Monoclinic Mg2BrI3 from first principles

The starting structure is a calculated one from the Open Quantum Materials Database.

How was it computed?
Structure relaxed by HSE06+D3 in the program VASP. Relaxed separately: r2SCAN+D3(BJ) (our DFT code) and the machine-learned potential MACE-MPA-0+D3(BJ).

Computing times, on virtual CPUs of a shared AMD EPYC server
Method | k-points | One run
HSE06+D3 (VASP) | 2×3×2 | not given
r2SCAN+D3(BJ) (our DFT code) | 4×6×4 | 51 s on 1 CPU
HLE17 (VASP) | 4×6×4 | not given
r2SCAN+rVV10 (VASP) | 4×6×4 | not given
DD-r2SCANH (VASP) | 2×4×2 | not given
HSE06+BSE (VASP) | 4×7×5 | not given
MACE-MPA-0+D3(BJ) | n/a | under 1 s on 1 CPU
One run is the wall time to compute the 6-atom cell from scratch, at fixed geometry with those k-points, plus any analysis of its bands, orbitals and charges, which differs between methods. One run of DD-r2SCANH (VASP) leaves out the run for its permittivity. Semilocal runs correct the energies, forces and stresses of HSE06+D3 (VASP) for a coarse k-mesh, and a single run's time leaves them out. The time of a method with +BSE in its name includes its semilocal bands and screening, but not the run whose gap it borrows.

Spin-orbit coupling is left out of the properties listed below, though the crystal holds I. The formation energy's elemental references include the Br2 molecule and the I2 molecule. HSE06+D3 (VASP): In tests on layered crystals, this functional mostly had a layer's own lattice within 1%, but put the layers 2 to 3% too far apart. The HSE06+D3 k-mesh is coarse, which can put its gap about 0.1 eV off.

Where are the atoms?
The crystal is monoclinic (Pm). Its primitive cell in POSCAR format:
Mg2BrI3
1.0
0 7.0479 -0.0034
-4.0842 0 0
0 -0.0531 6.9726
Mg Br I
2 1 3
Direct
0.9996 0 0.9995
0.5103 0.5 0.0025
0.8352 0.5 0.7986
0.6738 0 0.2466
0.3368 0 0.7611
0.1734 0.5 0.2392

What does the calculation predict?
Property | HSE06+D3 | r2SCAN+D3(BJ) | MACE-MPA-0+D3(BJ)
Band gap (eV) | 4.56 | 4.21 | n/a
Formation energy (eV/atom) | n/a | −1.570 | −1.489
Volume per atom (Å³) | 33.45 | 32.67 | 32.61
Bulk modulus (GPa) | n/a | n/a | 17
Harmonic-mean electron mass (m_e) | n/a | 0.558 | n/a

In HSE06+D3 the gap is direct; the valence edge is mainly I p. rVV10 in the program VASP disagrees on the harmonic-mean electron mass, giving 0.253 m_e. Local-orbital LDA in the program GPAW disagrees on the harmonic-mean electron mass, giving 0.260 m_e. Excitons were added by the Bethe-Salpeter equation (HSE06+BSE, in VASP), on PBEsol bands moved rigidly to the gap of HSE06+D3. The equation's k-mesh and limited bands can put its refractive index 5% off, or 10% near the absorption edge. HSE06's gap is often 1 to 3 eV too narrow in a wide-gap crystal, and about 1 eV in a thin film, which puts the excitons too low by as much, and an index up to 15% too high. In HSE06+BSE, the mean refractive index at 589 nm is 2.21.

What is known of its stability?
At 0 K, HSE06+D3 finds no imaginary vibration at the zone centre.